Magnetic moments of Sc2Fe3Ge5 (Ibam)

The starting structure is that of Y2Rh3Si5 (C2/c), with Rh replaced by Fe, Si replaced by Ge, and Y replaced by Sc.

Method
VASP relaxed the atoms and the lattice in PBE, with PBE PAW potentials (Sc_sv, Fe_pv, Ge_d), a 520 eV cutoff, Gaussian smearing of 0.1 eV and 6×6×6 k-points along the computed cell's own vectors. The spins are collinear and spin–orbit coupling is left out, so no moment has an orbital part. An atom's moment is the part within a sphere round it, so the atoms' moments needn't add up to the cell's.

Computing times, on virtual CPUs of a shared Intel Xeon server
Method | k-points | Work | Runs | Total CPU time
PBE (VASP) | 6×6×6 | 1 cell of 20 atoms, relaxed | 5 | 26 h
A total includes any relaxation, mostly from another method's geometry, and further runs for band edges, spin states, other properties or references, whose cells and meshes can differ.

The PBE formation energy is against the pure elements, each relaxed by the same method, and has no fitted corrections. In a test on known compounds, such values lay typically 0.05 eV per atom from measured enthalpies, and over 0.18 in one case of ten. It doesn't show whether the crystal is stable against other compounds.

Structure
The crystal is orthorhombic (Ibam). Its 20-atom cell in POSCAR format:
Sc2Fe3Ge5
1.0
5.3946 -6.0229 -0.0828
5.3946 6.0229 -0.0828
-2.6817 0 4.7463
Sc Fe Ge
4 6 10
Direct
0.5792 0.8797 0.2294
0.4208 0.1203 0.7706
0.1203 0.4208 0.2706
0.8797 0.5792 0.7294
0.2658 0.5642 0.915
0.4358 0.7342 0.585
0.7342 0.4358 0.085
0.5642 0.2658 0.415
0 0 0.75
0 0 0.25
0.2054 0.7946 0.25
0.7946 0.2054 0.75
0.5 0.5 0.25
0.5 0.5 0.75
0.7946 0.2054 0.25
0.2054 0.7946 0.75
0.1063 0.2652 0.6858
0.8937 0.7348 0.3142
0.7348 0.8937 0.8142
0.2652 0.1063 0.1858

Spin moments in μB, in the same order of atoms:
PBE: 0.00 0.00 0.00 0.00 0.00 0.00 0.00 0.00 0.00 0.00 0.00 0.00 0.00 0.00 0.00 0.00 0.00 0.00 0.00 0.00

Results
Property | Method and value
Net spin moment of the 20-atom cell | PBE gives 0.00 μB
Formation energy | PBE gives −0.410 eV/atom
Volume | PBE gives 15.29 Å³ per atom

In PBE the state given has no atom with a moment of 0.1 μB or more, and no gap or one of under 0.1 eV. Its spins started with sizes of 3 μB on Fe. The crystal was first relaxed from a start with parallel spins, and two other patterns of signs were then tried at that geometry. Both ended with much the same moments as the first. An order that wasn't tried may lie lower. The relaxation kept the symmetry of the atoms and their starting spins. Any distortions of under 0.02 Å were then averaged out. The crystal started in the space group C2/c and ended in Ibam.